Relaxed structures: Ba2SnTe3

In Ba2SnTe3, one Te atom in 18 (5-fold site) was replaced by P or I. All runs used one cell of 36 atoms, in which the atoms and the lattice relaxed.

Ba2SnTe3 (P-1), relaxed in r2SCAN:
{"group": "P-1", "cell": {"a": 6.983, "b": 8.432, "c": 9.698, "alpha": 73.28, "beta": 89.99, "gamma": 65.56}, "sites": [["Ba", "2i", 0.1682, 0.6618, 0.0845], ["Ba", "2i", 0.1704, 0.6618, 0.5845], ["Sn", "2i", 0.4712, 0, 0.7501], ["Te", "2i", 0.0476, 0, 0.75], ["Te", "2i", 0.3436, 0.3108, 0.4222], ["Te", "2i", 0.345, 0.3107, 0.9223]]}

Ba2SnTe3 (P-1), relaxed in PBEsol:
{"group": "P-1", "cell": {"a": 6.841, "b": 8.292, "c": 9.52, "alpha": 73.3, "beta": 89.97, "gamma": 65.69}, "sites": [["Ba", "2i", 0.1683, 0.6619, 0.0845], ["Ba", "2i", 0.1707, 0.662, 0.5844], ["Sn", "2i", 0.4756, 0.0001, 0.7501], ["Te", "2i", 0.0388, 0, 0.75], ["Te", "2i", 0.3438, 0.3094, 0.4226], ["Te", "2i", 0.3456, 0.3094, 0.9226]]}

Ba2SnTe3 (started in P-1), relaxed in HSE06:
{"group": "C2/c", "cell": {"a": 15.314, "b": 6.961, "c": 9.668, "beta": 108.41}, "sites": [["Ba", "8f", 0.1691, 0.0009, 0.0845], ["Sn", "4e", 0, 0.4727, 0.25], ["Te", "4e", 0, 0.0484, 0.25], ["Te", "8f", 0.1552, 0.4995, 0.5777]]}

P substituting for Te (5-fold site) in Ba2SnTe3 (P-1), 1 in 18, spin-polarized, relaxed in r2SCAN (doubtful: the cells may differ in a second way, such as a distortion that only some of them made, so their differences needn't come from the stated change):
36
Lattice="4.6025 -3.3621 9.224 -2.9629 7.0189 9.2958 -7.8329 -10.5768 -0.0924" pbc="T T T"
Te -5.567 -7.007 0.6
Sn -1.134 -3.647 2.181
Te -0.767 0.393 2.378
Ba -3.965 -6.972 3.773
Te -3.811 -3.506 3.769
Ba -7.037 -3.508 5.183
Te -7.082 -6.998 5.438
Te 0.691 -3.394 5.426
Ba 0.882 0.069 5.438
Te -2.348 -7.292 6.832
Te -2.229 -0.282 6.877
Sn -1.963 -3.234 6.987
Sn -1.92 3.723 7.064
Te -5.398 -10.519 8.528
Ba -5.387 -7.035 8.532
Ba 2.307 -3.429 8.504
Ba -5.31 -0.004 8.532
Te -5.281 -3.536 8.569
Ba -8.524 -3.485 9.915
Te -0.907 -3.37 9.874
Te -0.808 3.61 9.927
Ba -1.009 -6.865 9.995
Ba -0.776 0.105 9.999
Sn -4.325 -4.19 11.289
Sn -4.248 -10.605 11.368
P -3.99 -6.631 11.493
Te -3.83 0.444 11.63
Ba -6.917 -6.99 12.936
Te -6.741 -3.488 12.934
Ba 0.71 -3.374 13.044
Te 0.923 0.098 13.039
Te -2.384 -3.379 14.717
Ba -2.198 0.109 14.696
Te -5.417 -7.262 16.067
Sn -5.028 -3.218 16.27
Te -0.694 0.108 17.889

P substituting for Te (5-fold site) in Ba2SnTe3 (P-1), 1 in 18, spin-polarized, relaxed in PBEsol:
36
Lattice="4.5382 -3.4248 8.9816 -2.9823 6.8505 8.9729 -7.5135 -10.2702 -0.011" pbc="T T T"
Te -5.404 -6.844 0.675
Te -0.732 0.385 2.249
Ba -3.778 -6.817 3.728
Te -3.604 -3.393 3.812
Ba -6.806 -3.44 5.121
Te -6.895 -6.851 5.241
Te 0.662 -3.404 5.155
Ba 0.857 0.001 5.239
Sn -2.219 -10.116 6.74
Te -2.228 -7.13 6.723
Sn -2.217 -3.255 6.683
Te -2.203 -0.268 6.715
Sn -2.249 3.601 6.764
Ba 2.204 -3.436 8.239
Ba -5.268 0.014 8.185
Te -5.076 -10.278 8.298
Ba -5.193 -6.859 8.346
Te -5.026 -3.426 8.32
Ba -8.204 -3.405 9.706
Te -0.984 -3.42 9.731
Ba -0.712 0.023 9.744
Te -0.89 3.446 9.667
Ba -0.831 -6.855 9.803
P -3.72 -6.666 11.222
Sn -3.726 -4.159 11.171
Te -3.746 0.425 11.197
Sn -3.729 3.363 11.201
Sn -3.723 -10.323 11.255
Ba -6.618 -6.835 12.628
Te -6.457 -3.401 12.694
Ba 0.777 -3.4 12.713
Te 0.957 0.017 12.768
Te -2.41 -3.428 14.071
Ba -2.189 0.022 14.197
Te -5.25 -7.103 15.719
Te -0.605 0.014 17.265

P substituting for Te (5-fold site) in Ba2SnTe3 (P-1), 1 in 18, spin-polarized, relaxed in HSE06 (doubtful: the cells may differ in a second way, such as a distortion that only some of them made, so their differences needn't come from the stated change):
36
Lattice="4.5853 -3.374 9.1859 -2.968 6.9993 9.2494 -7.7647 -10.5285 -0.0802" pbc="T T T"
Te -5.539 -6.982 0.608
Sn -1.056 -3.612 2.188
Te -0.765 0.383 2.362
Ba -3.924 -6.942 3.766
Te -3.766 -3.486 3.775
Ba -6.994 -3.49 5.159
Te -7.047 -6.97 5.405
Te 0.676 -3.392 5.387
Ba 0.875 0.06 5.412
Te -2.322 -7.279 6.815
Sn -2.001 -3.234 6.938
Te -2.224 -0.284 6.851
Sn -1.98 3.702 7.011
Te -5.329 -10.48 8.501
Ba -5.353 -7.006 8.499
Ba 2.284 -3.425 8.462
Ba -5.295 0.015 8.494
Te -5.224 -3.514 8.555
Te -0.923 -3.375 9.836
Ba -8.465 -3.471 9.884
Te -0.834 3.587 9.883
Ba -0.974 -6.861 9.964
Ba -0.764 0.089 9.962
Sn -4.148 -10.582 11.348
Sn -4.254 -4.171 11.254
P -3.946 -6.617 11.447
Te -3.807 0.466 11.576
Ba -6.862 -6.966 12.887
Te -6.666 -3.471 12.887
Ba 0.706 -3.38 12.992
Te 0.934 0.083 13
Te -2.386 -3.382 14.65
Ba -2.191 0.099 14.631
Te -5.379 -7.248 16.01
Sn -5.043 -3.223 16.187
Te -0.666 0.103 17.805
